Relaxed structures: Ru2Sb2TeS

Films of Ru2Sb2TeS with (001) faces were cut to different thicknesses. Each has the bulk's composition, and bare surfaces. Indices refer to the conventional cell of the ordered crystal (P21). The in-plane lattice was held at the bulk's, and all atoms relaxed.

The (001) surface of Ru2Sb2TeS (P21), 6.0 Å film, relaxed in PBE (VASP):
12
Lattice="6.4806 0 0 0 6.4164 0 0 0 18.2554" pbc="T T F"
Te 2.907 1.926 6.721
Ru 0.659 3.164 6.683
Sb 5.896 1.007 6.788
Sb 3.18 5.74 8.519
S 6.466 4.142 8.558
Ru 2.176 3.271 8.914
Ru 5.659 0.062 9.342
S 1.369 0.933 9.697
Sb 4.655 2.532 9.737
Sb 1.939 4.215 11.467
Te 4.928 5.134 11.534
Ru 0.696 6.372 11.573

The (001) surface of Ru2Sb2TeS (P21), 12.0 Å film, relaxed in PBE (VASP):
24
Lattice="6.4806 0 0 0 6.4164 0 0 0 24.2538" pbc="T T F"
Te 2.866 1.988 6.632
Ru 0.56 3.167 6.722
Sb 5.877 0.973 6.798
Sb 3.22 5.657 8.43
S 6.432 4.064 8.685
Ru 2.161 3.184 8.879
Ru 5.725 0.002 9.305
S 1.451 0.867 9.603
Sb 4.576 2.395 9.855
Sb 2.071 4.148 11.34
Te 5.067 5.576 11.676
Ru 0.961 0.061 11.764
Ru 4.31 3.269 12.49
Te 0.205 2.368 12.578
Sb 3.201 0.94 12.913
Sb 0.696 5.603 14.399
S 3.821 4.075 14.651
Ru 6.028 3.21 14.948
Ru 3.111 6.393 15.375
S 5.32 0.856 15.569
Sb 2.052 2.449 15.824
Sb 5.875 4.181 17.455
Ru 4.712 6.375 17.532
Te 2.406 5.196 17.622

The (001) surface of Ru2Sb2TeS (P21), 18.0 Å film, relaxed in PBE (VASP):
36
Lattice="6.4806 0 0 0 6.4164 0 0 0 30.2522" pbc="T T F"
Te 2.871 1.974 6.634
Ru 0.566 3.16 6.721
Sb 5.881 0.968 6.798
Sb 3.225 5.646 8.429
S 6.437 4.056 8.684
Ru 2.166 3.178 8.876
Ru 5.73 6.406 9.304
S 1.455 0.854 9.602
Sb 4.577 2.386 9.858
Sb 2.076 4.138 11.339
Te 5.069 5.565 11.674
Ru 0.969 0.048 11.768
Te 0.199 2.358 12.54
Ru 4.301 3.263 12.501
Sb 3.215 0.924 12.915
Sb 0.721 5.582 14.391
S 3.814 4.064 14.697
Ru 6.028 3.179 14.892
Ru 3.161 6.387 15.361
S 5.376 0.856 15.555
Sb 1.988 2.374 15.861
Sb 5.974 4.132 17.337
Te 2.51 5.566 17.713
Ru 4.888 0.054 17.751
Ru 1.74 3.256 18.485
Te 4.121 2.357 18.578
Sb 0.633 0.93 18.913
Sb 4.613 5.595 20.394
S 1.254 4.062 20.65
Ru 3.46 3.197 20.948
Ru 0.543 6.386 21.376
S 2.753 0.848 21.568
Sb 5.965 2.438 21.823
Sb 3.309 4.176 23.454
Ru 2.143 6.368 23.532
Te 6.319 5.182 23.619
